Relaxed structures: Ga3AlAs4

In Ga3AlAs4, one Al atom in 4 was replaced by Si or Er. All runs used one cell of 32 atoms, in which the atoms and the lattice relaxed.

Si substituting for Al in Ga3AlAs4 (Amm2), 1 in 4, relaxed in PBE (VASP) (doubtful):
{"group": "Cmm2", "cell": {"a": 8.164, "b": 16.266, "c": 11.488}, "sites": [["Al", "2b", 0, 0.5, 0.5033], ["Al", "4e", 0, 0.251, 0.9997], ["As", "4c", 0.25, 0.25, 0.3742], ["As", "4c", 0.25, 0.25, 0.8753], ["As", "4d", 0.2473, 0, 0.3793], ["As", "4d", 0.2495, 0.5, 0.8759], ["As", "4e", 0, 0.1215, 0.6228], ["As", "4e", 0, 0.1257, 0.1235], ["As", "4e", 0, 0.3741, 0.6244], ["As", "4e", 0, 0.3754, 0.1262], ["Ga", "2a", 0, 0, 0.9996], ["Ga", "2b", 0, 0.5, 0.0007], ["Ga", "4e", 0, 0.249, 0.4976], ["Ga", "8f", 0.2481, 0.1251, 0.2496], ["Ga", "8f", 0.2482, 0.3759, 0.7501], ["Si", "2a", 0, 0, 0.4999]]}
